Orthorhombic CdCu2ZnO4 from first principles

CdCu2ZnO4 was modelled from Mg3ZnO4 (Pmmm; itself made from MgO by substitution) by replacing 33.3% of the Mg by Cd in an ordered pattern, then replacing Mg by Cu.

We optimised the atoms and lattice with plane-wave PBEsol, keeping the symmetry. For comparison we relaxed it with the machine-learned potential MACE-MPA-0.

Computing times, on virtual CPUs of a shared Intel Xeon (Granite Rapids) server
Method | k-points | Work | Runs | Total CPU time
PBEsol | 13×9×7 | 4 cells of 8 atoms, relaxed | 48 | 84 min
MACE-MPA-0 | n/a | 4 cells of 8 atoms, relaxed, some with phonons | 132 | 0.9 min
This crystal was computed as one of a series. A total includes any relaxation, mostly from another method's geometry, and further runs for band edges, spin states, other properties or references, whose cells and meshes can differ.

A machine-learned potential finds that this structure, once disturbed, distorts and gains at least 50 meV per atom. PBEsol often misses the gap of magnetic compounds like this one. The density of states is a broadened average over interpolated bands, and can be 20% or more from the value at the Fermi level itself. Bulk CdCu2ZnO4 was computed with parallel spins. At its relaxed geometry under PBEsol, the lower of two antiparallel starts ends within 15 meV per magnetic atom, so the true order is left open.

The crystal is orthorhombic (Pmm2). Its primitive cell in extended XYZ format, in Å:
8
Lattice="-3.0255 0 0 0 4.431 0 0 0 -6.1556" pbc="T T T"
O 0 2.216 -2.869
O -1.513 0 -1.534
O 0 2.216 -0.182
O -1.513 0 -4.683
Cd -1.513 2.216 -4.587
Cu 0 0 -3.007
Cu -1.513 2.216 -1.531
Zn 0 0 -0.074

Property | Method and value
Formation energy (eV/atom) | PBEsol gives −0.741, MACE-MPA-0 gives −0.842
Spin moment per atom (μB) | PBEsol gives 0.25
Volume per atom (Å³) | PBEsol gives 10.32, MACE-MPA-0 gives 10.87
Density of states at E_F (states/eV per atom) | PBEsol gives 0.50

It has no band gap in PBEsol.

At 0 K, MACE-MPA-0 finds it unstable, with imaginary vibration at the zone centre (down to 148i cm⁻¹).